Computed properties of Ti3Sb (Cmcm)

This crystal was built from Ti3Sn (Cmcm) by replacing Sn by Sb.

Structure relaxed by r2SCAN in our DFT code. Relaxed separately: PBEsol (our DFT code).

Computing times, on virtual CPUs of a shared AMD EPYC server
Method | k-points | One run
r2SCAN (our DFT code) | 7×7×8 | 50 s on 1 CPU
PBEsol (our DFT code) | 7×7×8 | 37 s on 1 CPU
MS-PBEl (VASP) | 7×7×8 | not given
One run is the wall time to compute the 8-atom cell from scratch, at fixed geometry with those k-points, plus any analysis of its bands, orbitals and charges, which differs between methods.

A machine-learned potential finds that this structure, once disturbed, distorts and gains at least 19 meV per atom. The density of states is a broadened average over interpolated bands, and can be 20% or more from the value at the Fermi level itself.

Property | Method and value
Formation energy (eV/atom) | r2SCAN gives −0.409, PBEsol gives −0.416
Volume per atom (Å³) | r2SCAN gives 17.56, PBEsol gives 17.10
Bulk modulus (GPa) | PBEsol gives 131
Density of states at E_F (states/eV per atom) | r2SCAN gives 1.06, PBEsol gives 1.14
Shear modulus (GPa) | PBEsol gives 30
Debye temperature from elasticity (K) | PBEsol gives 282
Highest phonon at Γ (cm⁻¹) | PBEsol gives 284

It has no band gap in r2SCAN, and the states at the Fermi level are mainly Ti d.

A sample of this composition has been made, with a cell that fits Pm-3n (Kim et al., 2025).

At 0 K, PBEsol finds no imaginary vibration at the zone centre.

The crystal is orthorhombic (Cmcm). Its primitive cell in fractional coordinates:
a, b, c = 5.962, 5.962, 4.743 Å; α, β, γ = 90°, 90°, 123.55°
Ti 0.819 0.181 0.25
Ti 0.181 0.819 0.75
Ti 0.31 0.1688 0.25
Ti 0.69 0.8312 0.75
Ti 0.1688 0.31 0.75
Ti 0.8312 0.69 0.25
Sb 0.3326 0.6674 0.25
Sb 0.6674 0.3326 0.75